Relaxed structures: NbNi14Zn

In NbNi14Zn, one Ni atom in 28 (site 4 of 5) was replaced by Co or Ru. All runs used one cell of 32 atoms, in which the atoms and the lattice relaxed.

NbNi14Zn (P4/mmm), spin-polarized, relaxed in r2SCAN+rVV10:
{"group": "P4/mmm", "cell": {"a": 4.986, "c": 7.037}, "sites": [["Nb", "1a", 0, 0, 0], ["Ni", "1b", 0, 0, 0.5], ["Ni", "1d", 0.5, 0.5, 0.5], ["Ni", "2e", 0, 0.5, 0.5], ["Ni", "2f", 0, 0.5, 0], ["Ni", "8r", 0.2517, 0.2517, 0.2583], ["Zn", "1c", 0.5, 0.5, 0]]}

Co substituting for Ni (site 4 of 5) in NbNi14Zn (P4/mmm), 1 in 28, spin-polarized, relaxed in r2SCAN:
{"group": "Fmmm", "cell": {"a": 10.015, "b": 10.038, "c": 14.099}, "sites": [["Co", "4b", 0, 0, 0.5], ["Nb", "8g", 0.2486, 0, 0], ["Ni", "4a", 0, 0, 0], ["Ni", "8c", 0, 0.25, 0.25], ["Ni", "8d", 0.25, 0, 0.25], ["Ni", "8e", 0.25, 0.25, 0], ["Ni", "8f", 0.25, 0.25, 0.25], ["Ni", "8i", 0, 0, 0.2502], ["Ni", "32p", 0.1227, 0.1265, 0.3717], ["Ni", "32p", 0.1247, 0.1249, 0.1297], ["Zn", "8h", 0, 0.2458, 0]]}

Co substituting for Ni (site 4 of 5) in NbNi14Zn (P4/mmm), 1 in 28, spin-polarized, relaxed in PBEsol:
{"group": "Fmmm", "cell": {"a": 9.941, "b": 9.955, "c": 14.099}, "sites": [["Co", "4b", 0, 0, 0.5], ["Nb", "8g", 0.2492, 0, 0.5], ["Ni", "4a", 0, 0, 0], ["Ni", "8c", 0, 0.25, 0.25], ["Ni", "8d", 0.25, 0, 0.25], ["Ni", "8e", 0.25, 0.25, 0], ["Ni", "8f", 0.25, 0.25, 0.25], ["Ni", "8i", 0, 0, 0.2496], ["Ni", "32p", 0.1236, 0.1256, 0.3713], ["Ni", "32p", 0.1245, 0.1258, 0.1287], ["Zn", "8h", 0, 0.2495, 0]]}

Co substituting for Ni (site 4 of 5) in NbNi14Zn (P4/mmm), 1 in 28, spin-polarized, relaxed in r2SCAN+rVV10:
{"group": "Fmmm", "cell": {"a": 9.98, "b": 10.002, "c": 14.052}, "sites": [["Co", "4b", 0, 0, 0.5], ["Nb", "8g", 0.2486, 0, 0], ["Ni", "4a", 0, 0, 0], ["Ni", "8c", 0, 0.25, 0.25], ["Ni", "8d", 0.25, 0, 0.25], ["Ni", "8e", 0.25, 0.25, 0], ["Ni", "8f", 0.25, 0.25, 0.25], ["Ni", "8i", 0, 0, 0.2502], ["Ni", "32p", 0.1227, 0.1265, 0.3716], ["Ni", "32p", 0.1247, 0.1251, 0.1297], ["Zn", "8h", 0, 0.246, 0]]}

Ru substituting for Ni (site 4 of 5) in NbNi14Zn (P4/mmm), 1 in 28, spin-polarized, relaxed in r2SCAN:
{"group": "Fmmm", "cell": {"a": 10.029, "b": 10.048, "c": 14.215}, "sites": [["Nb", "8g", 0.2484, 0, 0], ["Ni", "4a", 0, 0, 0], ["Ni", "8c", 0, 0.25, 0.25], ["Ni", "8d", 0.25, 0, 0.25], ["Ni", "8e", 0.25, 0.25, 0], ["Ni", "8f", 0.25, 0.25, 0.25], ["Ni", "8i", 0, 0, 0.2498], ["Ni", "32p", 0.1247, 0.1255, 0.1297], ["Ni", "32p", 0.1249, 0.1278, 0.3691], ["Ru", "4b", 0, 0, 0.5], ["Zn", "8h", 0, 0.2444, 0]]}

Ru substituting for Ni (site 4 of 5) in NbNi14Zn (P4/mmm), 1 in 28, spin-polarized, relaxed in PBEsol:
{"group": "Fmmm", "cell": {"a": 9.986, "b": 9.992, "c": 14.148}, "sites": [["Nb", "8g", 0.248, 0, 0], ["Ni", "4a", 0, 0, 0], ["Ni", "8c", 0, 0.25, 0.25], ["Ni", "8d", 0.25, 0, 0.25], ["Ni", "8e", 0.25, 0.25, 0], ["Ni", "8f", 0.25, 0.25, 0.25], ["Ni", "8i", 0, 0, 0.25], ["Ni", "32p", 0.1242, 0.1253, 0.1294], ["Ni", "32p", 0.1252, 0.1273, 0.3699], ["Ru", "4b", 0, 0, 0.5], ["Zn", "8h", 0, 0.2449, 0]]}

Ru substituting for Ni (site 4 of 5) in NbNi14Zn (P4/mmm), 1 in 28, spin-polarized, relaxed in r2SCAN+rVV10:
{"group": "Fmmm", "cell": {"a": 9.995, "b": 10.012, "c": 14.166}, "sites": [["Nb", "8g", 0.2483, 0, 0], ["Ni", "4a", 0, 0, 0], ["Ni", "8c", 0, 0.25, 0.25], ["Ni", "8d", 0.25, 0, 0.25], ["Ni", "8e", 0.25, 0.25, 0], ["Ni", "8f", 0.25, 0.25, 0.25], ["Ni", "8i", 0, 0, 0.2498], ["Ni", "32p", 0.1246, 0.1256, 0.1297], ["Ni", "32p", 0.1249, 0.1278, 0.3691], ["Ru", "4b", 0, 0, 0.5], ["Zn", "8h", 0, 0.2444, 0]]}
